Relaxed structures: Al2BAs3

One point defect at a time was put into Al2BAs3: B vacancy; As-on-B antisite; Al vacancy. The perfect cell has 30 atoms. Its lattice was held, and the atoms relaxed.

A neutral B vacancy in Al2BAs3 (I-4m2), 30-atom cell, relaxed in r2SCAN (VASP):
{"group": "I-4", "cell": {"a": 8.443, "c": 16.588}, "sites": [["Al", "4e", 0, 0, 0.1619], ["Al", "8g", 0.0966, 0.7004, 0.6573], ["Al", "8g", 0.1069, 0.7015, 0.3413], ["As", "2d", 0, 0.5, 0.75], ["As", "4f", 0, 0.5, 0.0689], ["As", "8g", 0.0977, 0.1984, 0.2533], ["As", "8g", 0.1059, 0.1942, 0.9314], ["As", "8g", 0.1099, 0.2207, 0.5642], ["B", "8g", 0.0869, 0.7027, 0.9992]]}

A neutral B vacancy in Al2BAs3 (I-4m2), 30-atom cell, relaxed in PBEsol (GPAW):
{"group": "I-4", "cell": {"a": 8.418, "c": 16.62}, "sites": [["Al", "4e", 0, 0, 0.1622], ["Al", "8g", 0.0931, 0.7006, 0.6563], ["Al", "8g", 0.1085, 0.7035, 0.3418], ["As", "2d", 0, 0.5, 0.75], ["As", "4f", 0, 0.5, 0.0683], ["As", "8g", 0.0987, 0.1986, 0.2539], ["As", "8g", 0.105, 0.1948, 0.9322], ["As", "8g", 0.1077, 0.2144, 0.5597], ["B", "8g", 0.0874, 0.7028, 0.9996]]}

A neutral As-on-B antisite in Al2BAs3 (I-4m2), 30-atom cell, relaxed in r2SCAN (VASP):
{"group": "I-4", "cell": {"a": 8.443, "c": 16.588}, "sites": [["Al", "4e", 0, 0, 0.1604], ["Al", "8g", 0.1051, 0.6956, 0.6606], ["Al", "8g", 0.1082, 0.6928, 0.3386], ["As", "2b", 0, 0, 0.5], ["As", "2d", 0, 0.5, 0.75], ["As", "4f", 0, 0.5, 0.0683], ["As", "8g", 0.0928, 0.1965, 0.2542], ["As", "8g", 0.1109, 0.1922, 0.9322], ["As", "8g", 0.1198, 0.2441, 0.5781], ["B", "8g", 0.08, 0.7034, 0.9999]]}

A neutral As-on-B antisite in Al2BAs3 (I-4m2), 30-atom cell, relaxed in PBEsol (GPAW):
{"group": "I-4", "cell": {"a": 8.418, "c": 16.62}, "sites": [["Al", "4e", 0, 0, 0.1596], ["Al", "8g", 0.1062, 0.6953, 0.6603], ["Al", "8g", 0.1085, 0.6922, 0.3389], ["As", "2b", 0, 0, 0.5], ["As", "2d", 0, 0.5, 0.75], ["As", "4f", 0, 0.5, 0.0673], ["As", "8g", 0.0921, 0.196, 0.2542], ["As", "8g", 0.1119, 0.1917, 0.9334], ["As", "8g", 0.1199, 0.2454, 0.5775], ["B", "8g", 0.0785, 0.7031, 0.9999]]}

A neutral Al vacancy in Al2BAs3 (I-4m2), 30-atom cell, spin-polarized, relaxed in r2SCAN (VASP):
29
Lattice="3.7758 7.5516 0 7.5516 -3.7758 0 -5.6637 -1.8879 -8.294" pbc="T T T"
B 3.749 0.015 -8.292
B 0.026 3.761 -8.292
As 1.867 -3.791 -7.189
As -1.867 0.015 -7.189
As -1.888 3.776 -7.175
As 1.904 -0.046 -7.113
As 1.872 3.821 -7.113
Al 1.939 -1.936 -5.598
Al -1.939 -1.84 -5.598
Al -1.961 1.889 -5.635
Al 1.888 1.888 -5.624
Al 5.737 1.887 -5.635
As 3.809 1.791 -4.155
As -0.033 1.985 -4.155
As 3.782 -2.223 -4.082
As 0 -1.888 -4.141
As 7.546 2.223 -4.082
Al 3.746 -0.176 -2.702
Al -0.185 0.041 -2.679
Al 7.582 0.176 -2.702
Al 3.961 3.734 -2.679
As 1.81 -0.018 -1.175
As 5.664 0 -1.163
As 1.965 3.794 -1.175
As 5.932 3.762 -1.114
As 9.172 3.79 -1.114
B 5.614 -1.881 -0.001
B 1.888 1.888 -0.041
B 5.714 1.881 -0.001

A neutral Al vacancy in Al2BAs3 (I-4m2), 30-atom cell, spin-polarized, relaxed in PBEsol (GPAW):
29
Lattice="3.7645 7.529 0 7.529 -3.7645 0 -5.6467 -1.8822 -8.3098" pbc="T T T"
As 1.863 -3.781 -7.221
As -1.863 0.017 -7.221
As -1.882 3.764 -7.218
As 1.905 -0.057 -7.144
As 1.859 3.821 -7.144
Al 1.96 -1.937 -5.596
Al -1.96 -1.828 -5.596
Al -1.992 1.888 -5.644
Al 1.882 1.882 -5.65
Al 5.756 1.876 -5.644
As 0 -1.882 -4.154
As 3.808 1.774 -4.177
As -0.044 1.99 -4.177
As 3.772 -2.291 -4.032
As 7.521 2.291 -4.032
Al 3.728 -0.188 -2.711
Al -0.212 0.048 -2.679
Al 7.566 0.188 -2.711
Al 3.976 3.716 -2.679
As 1.793 -0.015 -1.17
As 5.647 0 -1.154
As 1.972 3.78 -1.17
As 5.959 3.748 -1.117
As 9.099 3.781 -1.117
B 5.594 -1.87 -0.003
B 1.882 1.882 -0.043
B 5.699 1.87 -0.003
B 9.387 1.897 -0.008
B 5.671 5.632 -0.008
